Relaxed structures: YAgCuIn

In YAgCuIn, a fraction x of the Ag atoms was replaced by Au. Every composition used one cell of 12 atoms with 3 of these sites, and the atoms and the lattice relaxed.

YAgCuIn (Imm2), relaxed in r2SCAN (our DFT code):
{"group": "Imm2", "cell": {"a": 4.798, "b": 4.802, "c": 6.792}, "sites": [["Ag", "2b", 0, 0.5, 0.7501], ["Cu", "2b", 0, 0.5, 0.2498], ["In", "2a", 0, 0, 0.5], ["Y", "2a", 0, 0, 0]]}

YAgCuIn (Imm2), relaxed in PBEsol (our DFT code):
{"group": "Imm2", "cell": {"a": 4.752, "b": 4.755, "c": 6.727}, "sites": [["Ag", "2b", 0, 0.5, 0.2498], ["Cu", "2b", 0, 0.5, 0.7503], ["In", "2a", 0, 0, 0.4999], ["Y", "2a", 0, 0, 0]]}

YAgCuIn (Imm2), relaxed in SOGGA (VASP):
{"group": "Imm2", "cell": {"a": 4.735, "b": 4.737, "c": 6.702}, "sites": [["Ag", "2b", 0, 0.5, 0.2498], ["Cu", "2b", 0, 0.5, 0.7503], ["In", "2a", 0, 0, 0.4999], ["Y", "2a", 0, 0, 0]]}

YAgCuIn (Imm2), relaxed in r2SCAN+D3(BJ)-ATM+SOC (our DFT code):
{"group": "Imm2", "cell": {"a": 4.776, "b": 4.779, "c": 6.762}, "sites": [["Ag", "2b", 0, 0.5, 0.2498], ["Cu", "2b", 0, 0.5, 0.7502], ["In", "2a", 0, 0, 0.4999], ["Y", "2a", 0, 0, 0]]}

YAgCuIn (Imm2), relaxed in HSE06 (our DFT code):
{"group": "Imm2", "cell": {"a": 4.822, "b": 4.826, "c": 6.828}, "sites": [["Ag", "2b", 0, 0.5, 0.2501], ["Cu", "2b", 0, 0.5, 0.7499], ["In", "2a", 0, 0, 0.4999], ["Y", "2a", 0, 0, 0.0001]]}

YAgCuIn (Imm2), relaxed in HSE12s (our DFT code):
{"group": "Imm2", "cell": {"a": 4.833, "b": 4.836, "c": 6.839}, "sites": [["Ag", "2b", 0, 0.5, 0.7498], ["Cu", "2b", 0, 0.5, 0.2501], ["In", "2a", 0, 0, 0.5001], ["Y", "2a", 0, 0, 0.9999]]}

Y3Ag2AuCu3In3 (Imm2), relaxed in PBEsol (our DFT code):
{"group": "Imm2", "cell": {"a": 4.758, "b": 14.283, "c": 6.726}, "sites": [["Ag", "4d", 0, 0.1666, 0.2483], ["Au", "2b", 0, 0.5, 0.2533], ["Cu", "2b", 0, 0.5, 0.7426], ["Cu", "4d", 0, 0.1715, 0.7539], ["In", "2a", 0, 0, 0.4965], ["In", "4d", 0, 0.3317, 0.5014], ["Y", "2a", 0, 0, 0.9947], ["Y", "4d", 0, 0.3359, 0.0029]]}

Y3Ag2AuCu3In3 (Imm2), relaxed in SOGGA (VASP):
{"group": "Imm2", "cell": {"a": 4.74, "b": 14.223, "c": 6.7}, "sites": [["Ag", "4d", 0, 0.1666, 0.2486], ["Au", "2b", 0, 0.5, 0.253], ["Cu", "2b", 0, 0.5, 0.7432], ["Cu", "4d", 0, 0.1708, 0.7533], ["In", "2a", 0, 0, 0.4972], ["In", "4d", 0, 0.3319, 0.5012], ["Y", "2a", 0, 0, 0.9952], ["Y", "4d", 0, 0.3357, 0.0026]]}

Y3Ag2AuCu3In3 (Imm2), relaxed in r2SCAN+D3(BJ)-ATM+SOC (our DFT code):
{"group": "Imm2", "cell": {"a": 4.778, "b": 14.355, "c": 6.758}, "sites": [["Ag", "4d", 0, 0.1666, 0.248], ["Au", "2b", 0, 0.5, 0.2535], ["Cu", "2b", 0, 0.5, 0.7413], ["Cu", "4d", 0, 0.1728, 0.7549], ["In", "2a", 0, 0, 0.4966], ["In", "4d", 0, 0.3318, 0.5011], ["Y", "2a", 0, 0, 0.9936], ["Y", "4d", 0, 0.3365, 0.0036]]}

Y3Ag2AuCu3In3 (Imm2), relaxed in HSE06 (our DFT code):
{"group": "Imm2", "cell": {"a": 4.825, "b": 14.49, "c": 6.818}, "sites": [["Ag", "4d", 0, 0.1666, 0.2481], ["Au", "2b", 0, 0.5, 0.2525], ["Cu", "2b", 0, 0.5, 0.7419], ["Cu", "4d", 0, 0.1724, 0.755], ["In", "2a", 0, 0, 0.4971], ["In", "4d", 0, 0.3321, 0.501], ["Y", "2a", 0, 0, 0.9933], ["Y", "4d", 0, 0.3364, 0.0036]]}

Y3Ag2AuCu3In3 (Imm2), relaxed in HSE12s (our DFT code):
{"group": "Imm2", "cell": {"a": 4.834, "b": 14.518, "c": 6.828}, "sites": [["Ag", "4d", 0, 0.1665, 0.2481], ["Au", "2b", 0, 0.5, 0.2522], ["Cu", "2b", 0, 0.5, 0.742], ["Cu", "4d", 0, 0.1723, 0.755], ["In", "2a", 0, 0, 0.4973], ["In", "4d", 0, 0.3322, 0.5009], ["Y", "2a", 0, 0, 0.9931], ["Y", "4d", 0, 0.3364, 0.0036]]}

Y3AgAu2Cu3In3 (Imm2), relaxed in PBEsol (our DFT code):
{"group": "Imm2", "cell": {"a": 4.761, "b": 14.287, "c": 6.726}, "sites": [["Ag", "2b", 0, 0.5, 0.2471], ["Au", "4d", 0, 0.1671, 0.2516], ["Cu", "2b", 0, 0.5, 0.7563], ["Cu", "4d", 0, 0.1617, 0.7467], ["In", "2a", 0, 0, 0.5026], ["In", "4d", 0, 0.335, 0.4985], ["Y", "2a", 0, 0, 0.0055], ["Y", "4d", 0, 0.3309, 0.9975]]}

Y3AgAu2Cu3In3 (Imm2), relaxed in SOGGA (VASP):
{"group": "Imm2", "cell": {"a": 4.741, "b": 14.229, "c": 6.699}, "sites": [["Ag", "2b", 0, 0.5, 0.2475], ["Au", "4d", 0, 0.1671, 0.2514], ["Cu", "2b", 0, 0.5, 0.7558], ["Cu", "4d", 0, 0.1623, 0.747], ["In", "2a", 0, 0, 0.5023], ["In", "4d", 0, 0.3348, 0.4986], ["Y", "2a", 0, 0, 0.005], ["Y", "4d", 0, 0.3312, 0.9977]]}

Y3AgAu2Cu3In3 (Imm2), relaxed in HSE06 (our DFT code):
{"group": "Imm2", "cell": {"a": 4.821, "b": 14.479, "c": 6.816}, "sites": [["Ag", "2a", 0, 0, 0.7528], ["Au", "4d", 0, 0.3326, 0.7492], ["Cu", "2a", 0, 0, 0.2424], ["Cu", "4d", 0, 0.3389, 0.2531], ["In", "2b", 0, 0.5, 0.4982], ["In", "4d", 0, 0.1654, 0.5012], ["Y", "2b", 0, 0.5, 0.9934], ["Y", "4d", 0, 0.1693, 0.0031]]}

Y3AgAu2Cu3In3 (Imm2), relaxed in HSE12s (our DFT code):
{"group": "Imm2", "cell": {"a": 4.83, "b": 14.498, "c": 6.825}, "sites": [["Ag", "2a", 0, 0, 0.7525], ["Au", "4d", 0, 0.3327, 0.7493], ["Cu", "2a", 0, 0, 0.2425], ["Cu", "4d", 0, 0.3386, 0.2531], ["In", "2b", 0, 0.5, 0.4983], ["In", "4d", 0, 0.1656, 0.501], ["Y", "2b", 0, 0.5, 0.9934], ["Y", "4d", 0, 0.1693, 0.0032]]}

YAuCuIn (Imm2), relaxed in r2SCAN (our DFT code):
{"group": "Imm2", "cell": {"a": 4.798, "b": 4.81, "c": 6.786}, "sites": [["Au", "2b", 0, 0.5, 0.7508], ["Cu", "2b", 0, 0.5, 0.2486], ["In", "2a", 0, 0, 0.5006], ["Y", "2a", 0, 0, 0]]}

YAuCuIn (Imm2), relaxed in PBEsol (our DFT code):
{"group": "Imm2", "cell": {"a": 4.756, "b": 4.767, "c": 6.726}, "sites": [["Au", "2b", 0, 0.5, 0.2493], ["Cu", "2b", 0, 0.5, 0.7512], ["In", "2a", 0, 0, 0.4995], ["Y", "2a", 0, 0, 0]]}

YAuCuIn (Imm2), relaxed in SOGGA (VASP):
{"group": "Imm2", "cell": {"a": 4.735, "b": 4.746, "c": 6.701}, "sites": [["Au", "2b", 0, 0.5, 0.7507], ["Cu", "2b", 0, 0.5, 0.2488], ["In", "2a", 0, 0, 0.5005], ["Y", "2a", 0, 0, 0]]}

YAuCuIn (Imm2), relaxed in r2SCAN+D3(BJ)-ATM+SOC (our DFT code):
{"group": "Imm2", "cell": {"a": 4.774, "b": 4.783, "c": 6.752}, "sites": [["Au", "2b", 0, 0.5, 0.7506], ["Cu", "2b", 0, 0.5, 0.2489], ["In", "2a", 0, 0, 0.5005], ["Y", "2a", 0, 0, 0]]}

YAuCuIn (Imm2), relaxed in HSE06 (our DFT code):
{"group": "Imm2", "cell": {"a": 4.814, "b": 4.823, "c": 6.809}, "sites": [["Au", "2b", 0, 0.5, 0.2496], ["Cu", "2b", 0, 0.5, 0.7508], ["In", "2a", 0, 0, 0.4996], ["Y", "2a", 0, 0, 0]]}

YAuCuIn (Imm2), relaxed in HSE12s (our DFT code):
{"group": "Imm2", "cell": {"a": 4.821, "b": 4.828, "c": 6.818}, "sites": [["Au", "2b", 0, 0.5, 0.7502], ["Cu", "2b", 0, 0.5, 0.2494], ["In", "2a", 0, 0, 0.5004], ["Y", "2a", 0, 0, 0]]}
